Relaxed structures: LaYMo2N6

A uniaxial stress strained LaYMo2N6 along [001]. Positive strain is tensile. Indices refer to the conventional cell of the ordered crystal (Pm). The atoms and the rest of the lattice relaxed, so that the only stress is the imposed one.

LaYMo2N6 (Pm), relaxed in r2SCAN:
{"group": "Pm", "cell": {"a": 5.672, "b": 3.774, "c": 7.947, "beta": 108.6}, "sites": [["La", "1b", 0.238, 0.5, 0.1801], ["Mo", "1a", 0.8514, 0, 0.3306], ["Mo", "1b", 0.1534, 0.5, 0.6703], ["N", "1a", 0.0191, 0, 0.6103], ["N", "1a", 0.5262, 0, 0.2822], ["N", "1a", 0.9258, 0, 0.1207], ["N", "1b", 0.04, 0.5, 0.8635], ["N", "1b", 0.4842, 0.5, 0.7403], ["N", "1b", 0.9903, 0.5, 0.3913], ["Y", "1a", 0.7717, 0, 0.8106]]}

LaYMo2N6 (Pm), -2.4% uniaxial strain along [001], relaxed in r2SCAN:
{"group": "Pm", "cell": {"a": 5.683, "b": 3.806, "c": 7.758, "beta": 107.98}, "sites": [["La", "1b", 0.2418, 0.5, 0.1815], ["Mo", "1a", 0.85, 0, 0.3307], ["Mo", "1b", 0.1546, 0.5, 0.6702], ["N", "1a", 0.027, 0, 0.6109], ["N", "1a", 0.5257, 0, 0.2838], ["N", "1a", 0.9308, 0, 0.1193], ["N", "1b", 0.0336, 0.5, 0.8633], ["N", "1b", 0.4843, 0.5, 0.742], ["N", "1b", 0.9837, 0.5, 0.39], ["Y", "1a", 0.7686, 0, 0.8082]]}

LaYMo2N6 (Pm), -2.4% uniaxial strain along [001], relaxed in PBEsol:
{"group": "Pm", "cell": {"a": 5.64, "b": 3.774, "c": 7.732, "beta": 107.76}, "sites": [["La", "1b", 0.2411, 0.5, 0.1801], ["Mo", "1a", 0.8508, 0, 0.3308], ["Mo", "1b", 0.1538, 0.5, 0.6703], ["N", "1a", 0.0242, 0, 0.6111], ["N", "1a", 0.5234, 0, 0.281], ["N", "1a", 0.9343, 0, 0.1189], ["N", "1b", 0.0316, 0.5, 0.8645], ["N", "1b", 0.4858, 0.5, 0.744], ["N", "1b", 0.9858, 0.5, 0.3898], ["Y", "1a", 0.7691, 0, 0.8096]]}

LaYMo2N6 (Pm), -1.2% uniaxial strain along [001], relaxed in r2SCAN:
{"group": "Pm", "cell": {"a": 5.678, "b": 3.79, "c": 7.853, "beta": 108.31}, "sites": [["La", "1b", 0.2397, 0.5, 0.181], ["Mo", "1a", 0.8504, 0, 0.3307], ["Mo", "1b", 0.1542, 0.5, 0.6703], ["N", "1a", 0.0231, 0, 0.6106], ["N", "1a", 0.5257, 0, 0.283], ["N", "1a", 0.9279, 0, 0.12], ["N", "1b", 0.0373, 0.5, 0.8635], ["N", "1b", 0.4845, 0.5, 0.7408], ["N", "1b", 0.9867, 0.5, 0.3907], ["Y", "1a", 0.7704, 0, 0.8094]]}

LaYMo2N6 (Pm), -1.2% uniaxial strain along [001], relaxed in PBEsol:
{"group": "Pm", "cell": {"a": 5.636, "b": 3.758, "c": 7.828, "beta": 108.19}, "sites": [["La", "1b", 0.2389, 0.5, 0.1801], ["Mo", "1a", 0.8511, 0, 0.3307], ["Mo", "1b", 0.1535, 0.5, 0.6704], ["N", "1a", 0.0205, 0, 0.6109], ["N", "1a", 0.5233, 0, 0.2801], ["N", "1a", 0.9308, 0, 0.1195], ["N", "1b", 0.036, 0.5, 0.8648], ["N", "1b", 0.4862, 0.5, 0.7425], ["N", "1b", 0.9886, 0.5, 0.3905], ["Y", "1a", 0.7711, 0, 0.8106]]}

LaYMo2N6 (Pm), +1.2% uniaxial strain along [001], relaxed in r2SCAN:
{"group": "Pm", "cell": {"a": 5.667, "b": 3.758, "c": 8.044, "beta": 108.92}, "sites": [["La", "1b", 0.2368, 0.5, 0.179], ["Mo", "1a", 0.8529, 0, 0.3304], ["Mo", "1b", 0.152, 0.5, 0.6706], ["N", "1a", 0.0145, 0, 0.6101], ["N", "1a", 0.5271, 0, 0.2809], ["N", "1a", 0.9241, 0, 0.1214], ["N", "1b", 0.0421, 0.5, 0.8634], ["N", "1b", 0.4834, 0.5, 0.7405], ["N", "1b", 0.9945, 0.5, 0.3919], ["Y", "1a", 0.7726, 0, 0.8118]]}

LaYMo2N6 (Pm), +1.2% uniaxial strain along [001], relaxed in PBEsol:
{"group": "Pm", "cell": {"a": 5.625, "b": 3.727, "c": 8.018, "beta": 108.86}, "sites": [["La", "1b", 0.2356, 0.5, 0.1783], ["Mo", "1a", 0.8535, 0, 0.3306], ["Mo", "1b", 0.1515, 0.5, 0.6706], ["N", "1a", 0.012, 0, 0.6102], ["N", "1a", 0.5246, 0, 0.2791], ["N", "1a", 0.9257, 0, 0.1206], ["N", "1b", 0.0418, 0.5, 0.8648], ["N", "1b", 0.4856, 0.5, 0.7415], ["N", "1b", 0.9964, 0.5, 0.3917], ["Y", "1a", 0.7735, 0, 0.8127]]}

LaYMo2N6 (Pm), +2.4% uniaxial strain along [001], relaxed in r2SCAN:
{"group": "Pm", "cell": {"a": 5.66, "b": 3.742, "c": 8.139, "beta": 109.19}, "sites": [["La", "1b", 0.2355, 0.5, 0.1779], ["Mo", "1a", 0.8544, 0, 0.3304], ["Mo", "1b", 0.1507, 0.5, 0.6706], ["N", "1a", 0.0104, 0, 0.6099], ["N", "1a", 0.528, 0, 0.2807], ["N", "1a", 0.9221, 0, 0.122], ["N", "1b", 0.0444, 0.5, 0.8633], ["N", "1b", 0.4828, 0.5, 0.74], ["N", "1b", 0.9984, 0.5, 0.3924], ["Y", "1a", 0.7734, 0, 0.8127]]}

LaYMo2N6 (Pm), +2.4% uniaxial strain along [001], relaxed in PBEsol:
{"group": "Pm", "cell": {"a": 5.621, "b": 3.713, "c": 8.113, "beta": 109.23}, "sites": [["La", "1b", 0.2344, 0.5, 0.1775], ["Mo", "1a", 0.8553, 0, 0.3304], ["Mo", "1b", 0.1499, 0.5, 0.6708], ["N", "1a", 0.0075, 0, 0.61], ["N", "1a", 0.5256, 0, 0.2778], ["N", "1a", 0.9239, 0, 0.1212], ["N", "1b", 0.0004, 0.5, 0.3923], ["N", "1b", 0.044, 0.5, 0.8648], ["N", "1b", 0.4847, 0.5, 0.7416], ["Y", "1a", 0.7743, 0, 0.8137]]}

LaYMo2N6 (Pm), +2.4% uniaxial strain along [001], other dimensions held, relaxed in r2SCAN:
{"group": "Pm", "cell": {"a": 5.686, "b": 3.774, "c": 8.139, "beta": 109.03}, "sites": [["La", "1b", 0.2354, 0.5, 0.1786], ["Mo", "1a", 0.8549, 0, 0.3306], ["Mo", "1b", 0.1495, 0.5, 0.6704], ["N", "1a", 0.0116, 0, 0.61], ["N", "1a", 0.5297, 0, 0.278], ["N", "1a", 0.9271, 0, 0.1235], ["N", "1b", 0.0411, 0.5, 0.8626], ["N", "1b", 0.48, 0.5, 0.7403], ["N", "1b", 0.996, 0.5, 0.3924], ["Y", "1a", 0.7747, 0, 0.8135]]}

LaYMo2N6 (Pm), +2.4% uniaxial strain along [001], other dimensions held, relaxed in PBEsol:
{"group": "Pm", "cell": {"a": 5.646, "b": 3.743, "c": 8.113, "beta": 108.97}, "sites": [["La", "1b", 0.2345, 0.5, 0.178], ["Mo", "1a", 0.8557, 0, 0.3306], ["Mo", "1b", 0.1487, 0.5, 0.6706], ["N", "1a", 0.0088, 0, 0.6101], ["N", "1a", 0.5274, 0, 0.2753], ["N", "1a", 0.9291, 0, 0.1227], ["N", "1b", 0.0406, 0.5, 0.8641], ["N", "1b", 0.4817, 0.5, 0.7418], ["N", "1b", 0.9979, 0.5, 0.3922], ["Y", "1a", 0.7755, 0, 0.8146]]}
